Crystal record: ZrWO5 (P1)

This crystal was built from TiWO5 (Pm; itself made from Ta2O5 by substitution) by replacing Ti by Zr, then rearranging the Zr and W atoms into a pattern of space group P1.

The geometry is from PBE (420 eV cutoff). Single-point runs followed with the hybrid PBE0.

Computing times, on virtual CPUs of a shared Intel Xeon (Granite Rapids) server
Method | k-points | One run
PBE | 4×3×3 | 3 min on 1 CPU
PBE0 | 2×2×2 | 4.2 min on 4 CPUs
One run is the wall time to compute the 21-atom cell from scratch, at fixed geometry with those k-points, plus any analysis of its bands, orbitals and charges, which differs between methods.

Spin-orbit coupling is left out of the properties listed below, though the crystal holds W.

Method | Band gap (eV) | Formation energy (eV/atom) | Volume per atom (Å³)
PBE | 1.96 | −2.618 | 14.64
PBE0 | 4.05 | n/a | n/a

In PBE the gap is indirect; the valence edge is mainly O p; the conduction edge is mainly W d. r2SCAN+rVV10 in a DFT program has no result, as its relaxation didn't settle in 14 steps.

At 0 K, the machine-learned potential MACE-MPA-0 finds no imaginary vibration in a supercell of 42 atoms. In PBE another ordering, of space group C2, lies 30 meV/atom lower.

The crystal is triclinic (P1). Its primitive cell in extended XYZ format, in Å:
21
Lattice="0.0103 -3.9132 3.9478 6.6542 -2.0072 -3.9813 6.5937 1.9151 3.9234" pbc="T T T"
O 7.948 -1.072 2.022
O 1.315 -3.01 2.034
O 8.095 -5.025 1.747
O 11.868 -1.152 2.001
O 5.364 -3.05 2.089
O 5.249 -2.996 5.787
O 7.462 -2.876 3.967
O 7.56 0.826 3.937
O 7.69 -3.044 -0.067
O 5.748 -1.125 3.91
O 6.005 -4.958 -0.002
O 5.72 -0.941 0.017
O 9.933 -0.745 -0.044
O 9.744 -1.056 4.028
O 3.318 -2.944 3.854
Zr 8.033 -0.926 -0.197
Zr 11.854 -1.098 0.035
Zr 5.215 -2.952 0.025
W 7.95 -1.018 3.796
W 1.287 -2.858 3.854
W 5.16 -2.99 3.959